Relaxed structures: RbO3

Films of RbO3 with (010) faces were cut to different thicknesses. Each has the bulk's composition, and bare surfaces. The in-plane lattice was held at the bulk's, and all atoms relaxed.

The (010) surface of RbO3 (P21/c), 8.5 Å film, relaxed in PBEsol:
24
Lattice="6.5793 -0.0003 0 -1.7649 7.4457 0 0 0 20.5977" pbc="T T F"
O 4.783 4.583 6.943
O 3.599 5.16 6.89
Rb 5.613 0.561 7.398
O 4.779 3.306 7.401
O 0.145 7.062 7.563
O 2.352 0.885 7.66
Rb 1.04 4.397 7.727
O 1.571 1.651 8.461
O 3.292 5.79 9.273
O 2.428 6.604 9.895
O 4.684 0.426 10.068
Rb 3.569 3.102 10.127
O 0.511 4.149 10.529
Rb -0.604 6.825 10.471
O 0.021 2.881 10.703
O 0.884 2.068 11.324
O 3.978 5.374 12.136
Rb 5.212 0.674 12.871
O 4.759 4.608 12.938
O 4.317 3.339 13.034
Rb 1.44 4.284 13.199
O 0.607 7.029 13.197
O 2.376 0.86 13.655
O 1.191 1.437 13.708

The (010) surface of RbO3 (P21/c), 11.3 Å film, relaxed in PBEsol:
32
Lattice="6.5793 -0.0003 0 -1.7649 7.4457 0 0 0 23.4255" pbc="T T F"
O 3.755 5.416 6.86
O 4.695 4.568 7.221
O 4.248 3.3 7.416
Rb 5.538 0.713 7.512
Rb 1.2 4.484 7.602
O 0.118 7.185 7.593
O 2.299 1.005 7.823
O 1.48 1.691 8.649
O 3.287 5.843 9.189
O 2.453 6.564 9.963
O 4.684 0.38 10.213
Rb 3.531 3.115 10.254
O 0.557 4.26 10.322
O 0.016 3.004 10.393
Rb -0.688 6.791 10.412
O 0.825 2.136 10.994
O 3.99 5.31 12.431
Rb 5.502 0.655 13.014
O 4.798 4.442 13.033
O 4.257 3.186 13.104
Rb 1.283 4.33 13.172
O 0.13 7.066 13.213
O 2.362 0.881 13.463
O 1.527 1.603 14.237
O 3.334 5.755 14.777
O 2.515 6.441 15.602
O 4.696 0.26 15.832
Rb 3.615 2.962 15.824
Rb -0.724 6.732 15.914
O 0.566 4.146 16.009
O 0.119 2.878 16.204
O 1.059 2.029 16.566

The (010) surface of RbO3 (P21/c), 14.1 Å film, relaxed in PBEsol:
40
Lattice="6.5793 -0.0003 0 -1.7649 7.4457 0 0 0 26.2534" pbc="T T F"
O 3.633 5.249 6.877
O 4.779 4.62 7.046
O 4.669 3.317 7.412
Rb 5.559 0.614 7.466
O 0.088 7.145 7.538
Rb 1.08 4.408 7.648
O 2.291 0.96 7.759
O 1.517 1.642 8.636
O 3.244 5.772 9.254
O 2.427 6.583 9.942
O 4.734 0.368 10.174
Rb 3.572 3.061 10.206
O 0.546 4.196 10.38
Rb -0.671 6.765 10.383
O 0.039 2.93 10.465
O 0.856 2.093 11.098
O 4.045 5.274 12.16
O 4.857 4.463 12.859
Rb 5.538 0.601 13.073
O 4.308 3.247 13.091
Rb 1.366 4.324 13.18
O 0.136 6.97 13.163
O 2.45 0.741 13.395
O 1.638 1.552 14.093
O 3.263 5.816 15.155
O 2.446 6.652 15.789
O 4.718 0.473 15.873
Rb 3.501 3.042 15.87
Rb -0.6 6.784 16.047
O 0.562 4.091 16.08
O 0.02 2.861 16.312
O 0.837 2.049 16.999
O 3.924 5.365 17.618
O 4.698 4.682 18.495
Rb 5.253 0.685 18.606
O 4.26 3.422 18.715
Rb 1.386 4.337 18.787
O 0.497 7.04 18.841
O 2.372 0.897 19.208
O 1.226 1.526 19.377
